Relaxed structures: CuCr2S4

In CuCr2S4, one Cu atom in 4 was replaced by Li or Al. All runs used one cell of 28 atoms, in which the atoms and the lattice relaxed.

CuCr2S4 (Fd-3m), spin-polarized, relaxed in PBEsol (VASP):
{"group": "Fd-3m", "origin": 2, "cell": {"a": 9.686}, "sites": [["Cr", "16d", 0, 0, 0.5], ["Cu", "8a", 0.125, 0.125, 0.125], ["S", "32e", 0.0075, 0.0075, 0.7425]]}

Li substituting for Cu in CuCr2S4 (Fd-3m), 1 in 4, spin-polarized, relaxed in PBEsol (VASP):
{"group": "P-4m2", "cell": {"a": 6.869, "c": 9.732}, "sites": [["Cr", "4j", 0, 0.2529, 0.3765], ["Cr", "4k", 0.2505, 0.5, 0.1276], ["Cu", "1c", 0.5, 0.5, 0.5], ["Cu", "2g", 0, 0.5, 0.7503], ["Li", "1a", 0, 0, 0], ["S", "4j", 0, 0.2338, 0.6179], ["S", "4j", 0, 0.2707, 0.1374], ["S", "4k", 0.2362, 0.5, 0.3691], ["S", "4k", 0.2643, 0.5, 0.8839]]}

Al substituting for Cu in CuCr2S4 (Fd-3m), 1 in 4, spin-polarized, relaxed in PBEsol (VASP):
{"group": "P-4m2", "cell": {"a": 6.9, "c": 9.747}, "sites": [["Al", "1a", 0, 0, 0], ["Cr", "4j", 0, 0.2495, 0.3805], ["Cr", "4k", 0.2579, 0.5, 0.1256], ["Cu", "1c", 0.5, 0.5, 0.5], ["Cu", "2g", 0, 0.5, 0.7496], ["S", "4j", 0, 0.2348, 0.6176], ["S", "4j", 0, 0.2673, 0.1344], ["S", "4k", 0.2332, 0.5, 0.3675], ["S", "4k", 0.2662, 0.5, 0.8824]]}
